Relaxed structures: MnPTe3

In MnPTe3, every Te atom was replaced by S or Se. Each began in the structure of MnPTe3, and the atoms and the lattice relaxed within its symmetry.

MnPS3 (C2/m), spin-polarized, unstable to distortion according to a learned potential, relaxed in rev-vdW-DF2 (VASP):
{"group": "C2/m", "cell": {"a": 6.633, "b": 9.584, "c": 6.212, "beta": 109.69}, "sites": [["Mn", "4g", 0, 0.3497, 0], ["P", "4i", 0.0757, 0, 0.1896], ["S", "4i", 0.1742, 0.5, 0.2558], ["S", "8j", 0.2328, 0.3194, 0.7816]]}

MnPSe3 (C2/m), held on the lattice of MnPTe3, spin-polarized, relaxed in rev-vdW-DF2 (VASP):
{"group": "C2/m", "cell": {"a": 7.317, "b": 11.156, "c": 6.855, "beta": 110.58}, "sites": [["Mn", "4g", 0, 0.3413, 0], ["P", "4i", 0.074, 0, 0.1746], ["Se", "4i", 0.1604, 0.5, 0.2289], ["Se", "8j", 0.2413, 0.3246, 0.7992]]}
